Relaxed structures: Sn3S2Se

Shear strain was applied to Sn3S2Se between [0001] and [1-100]. The strain is the decrease of the right angle between them, in hundredths of a radian. Indices refer to the conventional cell of the ordered crystal (P-3m1). On the cubic axes of the simpler crystal in which S and Se aren't told apart, [0001] is of the type <111> and [1-100] is of the type <211>. Only the atoms relaxed in the strained cells.

Sn3S2Se (P-3m1), +1.8% shear strain between [0001] and [1-100], relaxed in PBE (VASP):
{"group": "C2/m", "cell": {"a": 7.251, "b": 4.186, "c": 10.249, "beta": 91.03}, "sites": [["S", "4i", 0.1667, 0.5, 0.3379], ["Se", "2a", 0, 0, 0], ["Sn", "2c", 0, 0, 0.5], ["Sn", "4i", 0.1662, 0.5, 0.8243]]}

Sn3S2Se (P-3m1), +3.6% shear strain between [0001] and [1-100], relaxed in PBE (VASP):
{"group": "C2/m", "cell": {"a": 7.252, "b": 4.186, "c": 10.25, "beta": 92.06}, "sites": [["S", "4i", 0.1668, 0.5, 0.3379], ["Se", "2a", 0, 0, 0], ["Sn", "2c", 0, 0, 0.5], ["Sn", "4i", 0.1655, 0.5, 0.8243]]}

Sn3S2Se (P-3m1), +5.4% shear strain between [0001] and [1-100], relaxed in PBE (VASP):
{"group": "C2/m", "cell": {"a": 7.253, "b": 4.186, "c": 10.252, "beta": 93.09}, "sites": [["S", "4i", 0.1669, 0.5, 0.3379], ["Se", "2a", 0, 0, 0], ["Sn", "2c", 0, 0, 0.5], ["Sn", "4i", 0.1649, 0.5, 0.8244]]}
